Hexagonal LiCd2O2I from first principles

This crystal was derived from NaHg2O2I (P6222) by replacing Hg by Cd, then replacing Na by Li.

Structure relaxed by PBEsol in the program VASP. Also run on that structure: the hybrid HSEsol (VASP) and r2SCAN (VASP). Relaxed separately: the machine-learned potential MACE-MPA-0+D3(BJ).

Computing times, on virtual CPUs of a shared server
Method | k-points | One run
PBEsol (VASP) | 4×4×2 | 4.5 min on 2 CPUs
r2SCAN (VASP) | 4×4×2 | 14 min on 2 CPUs
HSEsol (VASP) | 2×2×1 | 18 min on 1 CPU
MACE-MPA-0+D3(BJ) | n/a | under 1 s on 1 CPU
One run is the wall time to compute the 18-atom cell from scratch, at fixed geometry with those k-points, plus any analysis of its bands, orbitals and charges, which differs between methods.

A machine-learned potential finds that this structure, once disturbed, distorts and gains at least 48 meV per atom. Spin-orbit coupling is left out of the properties listed below, though the crystal holds I. The formation energy's elemental references include the I2 molecule.

Band gap (eV): PBEsol gives 1.42, HSEsol gives 2.49, r2SCAN gives 1.89
Formation energy (eV/atom): PBEsol gives −1.062, MACE-MPA-0+D3(BJ) gives −1.155
Volume per atom (Å³): PBEsol gives 18.57, MACE-MPA-0+D3(BJ) gives 19.05
Harmonic-mean electron mass (m_e): PBEsol gives 0.343, r2SCAN gives 0.377
Harmonic-mean hole mass (m_e): PBEsol gives 0.87, r2SCAN gives 0.88

In PBEsol the gap is indirect; the valence edge is mainly O p and I p.

At 0 K, MACE-MPA-0+D3(BJ) finds it unstable against strain.

Hexagonal, P6222 (No. 180), with a = 6.449 Å, c = 9.281 Å
O 6i (0.1352, 0.2703, 0)
Li 3b (0, 0, 0.167)
I 3c (1/2, 0, 0)
Cd 6f (1/2, 0, 0.328)

Li has 4 O at 2.16 Å; Cd has 3 I at 3.04 to 3.22 and 2 O at 2.06 Å.